Relaxed structures: Li2CdPb

In Li2CdPb, every Li atom was replaced by Cu or Ag. Each began in the structure of Li2CdPb, and the atoms and the lattice relaxed within its symmetry.

Ag2CdPb (Fm-3m), held on the lattice of Li2CdPb, relaxed in PBEsol (VASP):
{"group": "Fm-3m", "cell": {"a": 6.736}, "sites": [["Ag", "8c", 0.25, 0.25, 0.25], ["Cd", "4a", 0, 0, 0], ["Pb", "4b", 0, 0, 0.5]]}
